Relaxed structures: Sc5CoGa4

Films of Sc5CoGa4 with (110) faces were cut to different thicknesses. Each has the bulk's composition, and bare surfaces. Indices refer to the conventional cell of the ordered crystal (P4/mmm). The in-plane lattice was held at the bulk's, and all atoms relaxed.

Sc5CoGa4 (P4/mmm), spin-polarized, relaxed in r2SCAN:
{"group": "P4/mmm", "cell": {"a": 3.256, "c": 17.057}, "sites": [["Co", "1d", 0.5, 0.5, 0.5], ["Ga", "2h", 0.5, 0.5, 0.1038], ["Ga", "2h", 0.5, 0.5, 0.3107], ["Sc", "1a", 0, 0, 0], ["Sc", "2g", 0, 0, 0.2074], ["Sc", "2g", 0, 0, 0.4117]]}

The (110) surface of Sc5CoGa4 (P4/mmm), 4.5 Å film, spin-polarized, relaxed in r2SCAN:
20
Lattice="17.0563 0 0 0 4.6045 0 0 0 15.2639" pbc="T T F"
Sc 3.292 2.302 6.223
Sc 13.764 2.302 6.223
Sc 0 2.302 6.307
Sc 6.809 2.302 6.402
Sc 10.247 2.302 6.402
Ga 1.664 0 6.534
Ga 15.392 0 6.534
Ga 4.949 0 6.653
Ga 12.107 0 6.653
Co 8.528 0 7.252
Co 8.528 2.302 8.012
Ga 4.949 2.302 8.611
Ga 12.107 2.302 8.611
Ga 1.664 2.302 8.73
Ga 15.392 2.302 8.73
Sc 6.809 0 8.862
Sc 10.247 0 8.862
Sc 0 0 8.957
Sc 3.292 0 9.041
Sc 13.764 0 9.041

The (110) surface of Sc5CoGa4 (P4/mmm), 4.5 Å film, spin-polarized, relaxed in PBEsol:
20
Lattice="16.9621 0 0 0 4.5355 0 0 0 15.2639" pbc="T T F"
Sc 3.319 2.268 6.236
Sc 13.643 2.268 6.236
Sc 0 2.268 6.264
Sc 6.911 2.268 6.473
Sc 10.051 2.268 6.473
Ga 1.659 0 6.618
Ga 15.303 0 6.618
Ga 4.993 0 6.679
Ga 11.969 0 6.679
Co 8.481 0 7.035
Co 8.481 2.268 8.229
Ga 1.659 2.268 8.646
Ga 4.993 2.268 8.585
Ga 11.969 2.268 8.585
Ga 15.303 2.268 8.646
Sc 6.911 0 8.791
Sc 10.051 0 8.791
Sc 0 0 9
Sc 3.319 0 9.028
Sc 13.643 0 9.028

The (110) surface of Sc5CoGa4 (P4/mmm), 6.8 Å film, spin-polarized, relaxed in r2SCAN:
30
Lattice="17.0563 0 0 0 4.6045 0 0 0 17.5278" pbc="T T F"
Ga 1.737 0 6.404
Ga 5.262 0 6.385
Ga 11.794 0 6.385
Ga 15.319 0 6.404
Sc 0 2.302 6.442
Sc 3.503 2.302 6.441
Sc 6.971 2.302 6.428
Sc 10.086 2.302 6.428
Sc 13.553 2.302 6.441
Co 8.528 0 6.67
Sc 0 0 8.764
Sc 3.557 0 8.764
Sc 7.034 0 8.764
Sc 10.022 0 8.764
Sc 13.499 0 8.764
Ga 1.776 2.302 8.764
Ga 5.327 2.302 8.764
Co 8.528 2.302 8.764
Ga 11.729 2.302 8.764
Ga 15.281 2.302 8.764
Co 8.528 0 10.858
Ga 1.737 0 11.124
Ga 5.262 0 11.142
Ga 11.794 0 11.142
Ga 15.319 0 11.124
Sc 0 2.302 11.086
Sc 3.503 2.302 11.087
Sc 6.971 2.302 11.1
Sc 10.086 2.302 11.1
Sc 13.553 2.302 11.087

The (110) surface of Sc5CoGa4 (P4/mmm), 6.8 Å film, spin-polarized, relaxed in PBEsol:
30
Lattice="16.9621 0 0 0 4.5355 0 0 0 17.5278" pbc="T T F"
Ga 5.274 0 6.409
Ga 11.688 0 6.409
Ga 1.772 0 6.479
Ga 15.19 0 6.479
Sc 0 2.268 6.48
Sc 3.529 2.268 6.471
Sc 7.001 2.268 6.463
Sc 9.961 2.268 6.463
Sc 13.433 2.268 6.471
Co 8.481 0 6.764
Sc 0 0 8.764
Sc 3.594 0 8.764
Sc 7.028 0 8.764
Sc 9.934 0 8.764
Sc 13.368 0 8.764
Ga 1.794 2.268 8.764
Ga 5.331 2.268 8.764
Co 8.481 2.268 8.764
Ga 11.631 2.268 8.764
Ga 15.168 2.268 8.764
Co 8.481 0 10.764
Ga 1.772 0 11.049
Ga 15.19 0 11.049
Sc 0 2.268 11.048
Ga 5.274 0 11.118
Ga 11.688 0 11.118
Sc 3.529 2.268 11.057
Sc 7.001 2.268 11.065
Sc 9.961 2.268 11.065
Sc 13.433 2.268 11.057

The (110) surface of Sc5CoGa4 (P4/mmm), 9.1 Å film, spin-polarized, relaxed in r2SCAN:
40
Lattice="17.0563 0 0 0 4.6045 0 0 0 19.7918" pbc="T T F"
Sc 0 2.302 6.303
Sc 3.447 2.302 6.349
Sc 13.609 2.302 6.349
Ga 1.684 0 6.393
Ga 15.373 0 6.393
Sc 6.967 2.302 6.421
Sc 10.089 2.302 6.421
Ga 5.218 0 6.461
Ga 11.838 0 6.461
Co 8.528 0 6.692
Ga 1.741 2.302 8.647
Ga 15.315 2.302 8.647
Ga 5.27 2.302 8.684
Co 8.528 2.302 8.694
Ga 11.787 2.302 8.684
Sc 0 0 8.809
Sc 3.497 0 8.802
Sc 7.018 0 8.764
Sc 10.038 0 8.764
Sc 13.56 0 8.802
Sc 0 2.302 10.982
Sc 3.497 2.302 10.99
Sc 7.018 2.302 11.028
Sc 10.038 2.302 11.028
Sc 13.56 2.302 10.99
Ga 1.741 0 11.145
Ga 5.27 0 11.108
Co 8.528 0 11.098
Ga 11.787 0 11.108
Ga 15.315 0 11.145
Co 8.528 2.302 13.099
Ga 5.218 2.302 13.33
Ga 11.838 2.302 13.33
Sc 3.447 0 13.443
Sc 6.967 0 13.371
Sc 10.089 0 13.371
Sc 13.609 0 13.443
Ga 1.684 2.302 13.399
Ga 15.373 2.302 13.399
Sc 0 0 13.488

The (110) surface of Sc5CoGa4 (P4/mmm), 9.1 Å film, spin-polarized, relaxed in PBEsol:
40
Lattice="16.9621 0 0 0 4.5355 0 0 0 19.7918" pbc="T T F"
Sc 0 2.268 6.361
Sc 3.479 2.268 6.369
Sc 13.483 2.268 6.369
Ga 1.728 0 6.516
Ga 5.229 0 6.494
Ga 11.733 0 6.494
Ga 15.234 0 6.516
Sc 7.006 2.268 6.466
Sc 9.956 2.268 6.466
Co 8.481 0 6.819
Ga 1.764 2.268 8.64
Ga 15.199 2.268 8.64
Ga 5.267 2.268 8.677
Co 8.481 2.268 8.679
Ga 11.695 2.268 8.677
Sc 3.522 0 8.834
Sc 7.014 0 8.782
Sc 9.949 0 8.782
Sc 13.44 0 8.834
Sc 0 0 8.853
Sc 0 2.268 10.938
Sc 3.522 2.268 10.958
Sc 7.014 2.268 11.01
Sc 9.949 2.268 11.01
Sc 13.44 2.268 10.958
Ga 5.267 0 11.115
Co 8.481 0 11.113
Ga 11.695 0 11.115
Ga 1.764 0 11.152
Ga 15.199 0 11.152
Co 8.481 2.268 12.973
Sc 7.006 0 13.326
Sc 9.956 0 13.326
Ga 1.728 2.268 13.276
Ga 5.229 2.268 13.298
Ga 11.733 2.268 13.298
Ga 15.234 2.268 13.276
Sc 0 0 13.431
Sc 3.479 0 13.423
Sc 13.483 0 13.423
